Relaxed structures: SrO2

In SrO2, a fraction x of the Sr atoms was replaced by Ca. Every composition used one cell of 12 atoms with 4 of these sites, and the atoms and the lattice relaxed.

SrO2 (C2/c), relaxed in BLYP+D3(BJ) (SIESTA):
{"group": "C2/c", "cell": {"a": 7.286, "b": 3.88, "c": 7.444, "beta": 118.05}, "sites": [["O", "8f", 0.2402, 0.1533, 0.586], ["Sr", "4e", 0, 0.1578, 0.75]]}

Sr3CaO8 (P2), relaxed in PBEsol (our DFT code):
{"group": "P2", "cell": {"a": 7.067, "b": 3.759, "c": 7.242, "beta": 118.24}, "sites": [["Ca", "1c", 0.5, 0.6446, 0], ["O", "2e", 0.2346, 0.8346, 0.329], ["O", "2e", 0.2559, 0.1474, 0.8455], ["O", "2e", 0.2659, 0.3545, 0.6757], ["O", "2e", 0.2685, 0.6623, 0.1629], ["Sr", "1a", 0, 0.1661, 0], ["Sr", "1b", 0, 0.855, 0.5], ["Sr", "1d", 0.5, 0.3369, 0.5]]}

Sr3CaO8 (P2), relaxed in r2SCAN (our DFT code):
{"group": "P2", "cell": {"a": 7.148, "b": 3.751, "c": 7.332, "beta": 118.96}, "sites": [["Ca", "1c", 0.5, 0.6472, 0], ["O", "2e", 0.2291, 0.8256, 0.3275], ["O", "2e", 0.2546, 0.1509, 0.8455], ["O", "2e", 0.2688, 0.3513, 0.6765], ["O", "2e", 0.2731, 0.671, 0.1648], ["Sr", "1a", 0, 0.1755, 0], ["Sr", "1b", 0, 0.8522, 0.5], ["Sr", "1d", 0.5, 0.3276, 0.5]]}

SrCaO4 (P2/c), relaxed in PBEsol (our DFT code):
{"group": "P2/c", "cell": {"a": 6.961, "b": 3.718, "c": 7.13, "beta": 117.98}, "sites": [["Ca", "2e", 0, 0.1444, 0.25], ["O", "4g", 0.2284, 0.1503, 0.0803], ["O", "4g", 0.2451, 0.3516, 0.9088], ["Sr", "2f", 0.5, 0.347, 0.75]]}

SrCaO4 (P2/c), relaxed in r2SCAN (our DFT code):
{"group": "P2/c", "cell": {"a": 7.015, "b": 3.728, "c": 7.208, "beta": 118.31}, "sites": [["Ca", "2e", 0, 0.1448, 0.25], ["O", "4g", 0.2267, 0.1526, 0.0796], ["O", "4g", 0.2461, 0.3497, 0.9091], ["Sr", "2f", 0.5, 0.3453, 0.75]]}

SrCaO4 (P2/c), relaxed in BLYP+D3(BJ) (SIESTA):
{"group": "P2/c", "cell": {"a": 7.076, "b": 3.768, "c": 7.205, "beta": 117.92}, "sites": [["Ca", "2e", 0, 0.1476, 0.25], ["O", "4g", 0.2291, 0.1471, 0.0828], ["O", "4g", 0.2433, 0.3557, 0.9053], ["Sr", "2f", 0.5, 0.3447, 0.75]]}

SrCa3O8 (P2), relaxed in PBEsol (our DFT code):
{"group": "P2", "cell": {"a": 6.853, "b": 3.667, "c": 7.031, "beta": 118.02}, "sites": [["Ca", "1a", 0, 0.1427, 0], ["Ca", "1c", 0.5, 0.6505, 0], ["Ca", "1d", 0.5, 0.3631, 0.5], ["O", "2e", 0.2492, 0.1507, 0.8454], ["O", "2e", 0.25, 0.8617, 0.3328], ["O", "2e", 0.254, 0.6428, 0.1571], ["O", "2e", 0.2749, 0.3455, 0.6736], ["Sr", "1b", 0, 0.8422, 0.5]]}

SrCa3O8 (P2), relaxed in r2SCAN (our DFT code):
{"group": "P2", "cell": {"a": 6.897, "b": 3.677, "c": 7.105, "beta": 118.31}, "sites": [["Ca", "1a", 0, 0.1426, 0], ["Ca", "1c", 0.5, 0.6517, 0], ["Ca", "1d", 0.5, 0.3637, 0.5], ["O", "2e", 0.2479, 0.1534, 0.8449], ["O", "2e", 0.2493, 0.8611, 0.3325], ["O", "2e", 0.2545, 0.6441, 0.1575], ["O", "2e", 0.2772, 0.3425, 0.6745], ["Sr", "1b", 0, 0.8396, 0.5]]}

CaO2 (C2/c), relaxed in HSE06 (our DFT code):
{"group": "C2/c", "cell": {"a": 6.726, "b": 3.659, "c": 7.003, "beta": 117.59}, "sites": [["Ca", "4e", 0, 0.14, 0.75], ["O", "8f", 0.2453, 0.1421, 0.5859]]}

CaO2 (C2/c), relaxed in BLYP+D3(BJ) (SIESTA):
{"group": "C2/c", "cell": {"a": 6.836, "b": 3.661, "c": 6.991, "beta": 117.99}, "sites": [["Ca", "4e", 0, 0.1454, 0.75], ["O", "8f", 0.2448, 0.1393, 0.5913]]}
